Computed properties of HfTi2Pt4Sb4 (I-42m)

The starting structure is a calculated one from the Open Quantum Materials Database.

Structure relaxed by r2SCAN in our DFT code. Also run on that structure: the hybrid HSE06 (VASP).

Computing times, on virtual CPUs of a shared AMD EPYC server
Method | k-points | One run
r2SCAN (our DFT code) | 6×6×6 | 2.2 min on 1 CPU
SCAN (VASP) | 6×6×6 | not given
HSE06 (VASP) | 3×3×3 | not given
PBE0-1/3+SOC (our DFT code) | 3×3×3 | 2.7 min on 16 CPUs
PBEsol+DMFT (w2dynamics) | 6×6×6 | not given
One run is the wall time to compute the 11-atom cell from scratch, at fixed geometry with those k-points, plus any analysis of its bands, orbitals and charges, which differs between methods. Semilocal runs correct the energies, forces and stresses of PBE0-1/3+SOC (our DFT code) for a coarse k-mesh, and a single run's time leaves them out. DMFT's k-points and times are for primitive cells, which can have fewer atoms, and one run covers its bands and all the iterations of its loop.

Spin-orbit coupling is left out of the properties listed below, though the crystal holds Pt and Sb. For the thermal conductivity, force constants were fitted to randomly displaced supercells, with k-meshes of their own, for the phonons' Boltzmann equation with three-phonon, four-phonon and isotope scattering. The crystal is perfect, ordered and at its 0 K volume, and conduction and scattering by electrons are left out. With r2SCAN or PBEsol, half of about 90 measured crystals came within a fifth and nine in ten within a factor of 2, not counting the softest and most anharmonic, for which no value is given. A random alloy can conduct several times less than an ordered one, and tens of times less if its masses differ widely. A learned potential lacks long-range dipole forces, and is typically 10 to 25% from DFT.

data_HfTi2Pt4Sb4
_symmetry_space_group_name_H-M 'I-42m'
_symmetry_Int_Tables_number 121
_cell_length_a 6.268
_cell_length_b 6.268
_cell_length_c 12.27
_cell_angle_alpha 90
_cell_angle_beta 90
_cell_angle_gamma 90
loop_
_atom_site_label
_atom_site_fract_x
_atom_site_fract_y
_atom_site_fract_z
Ti1 0 0.5 0.25
Sb1 0 0.5 0
Sb2 0 0 0.2663
Hf1 0 0 0
Pt1 0.2638 0.2638 0.3664

Property | Method and value
Band gap (eV) | r2SCAN gives 1.03, HSE06 gives 1.55
Formation energy (eV/atom) | r2SCAN gives −0.898
Volume per atom (Å³) | r2SCAN gives 21.91
Mean lattice thermal conductivity at 300 K (W/(m K)) | r2SCAN gives 9.59

In r2SCAN the gap is indirect; the conduction edge is mainly Ti d. PBE0-1/3 typically makes a semiconductor's gap 1.1 eV too wide. The hybrid PBE0-1/3+SOC in our DFT code disagrees on the band gap, giving 2.42 eV. The machine-learned potential PET-MAD-S 1.6 disagrees on the mean lattice thermal conductivity at 300 K, giving 4.98 W/(m K). Dynamical mean-field theory (PBEsol+DMFT in w2dynamics; U = 3.7 eV and J = 0.57 eV on Ti d; a static U of 2 eV on Sb p) describes the paramagnet at 600 K. Such results depend on U and J, and a gap is typically 0.6 eV off. The paramagnet is an insulator, whose states are 33% Ti d just below the gap and 74% just above. It has a gap of about 0.8 eV and no large unscreened d moment.

At 0 K, r2SCAN finds no imaginary vibration at the zone centre.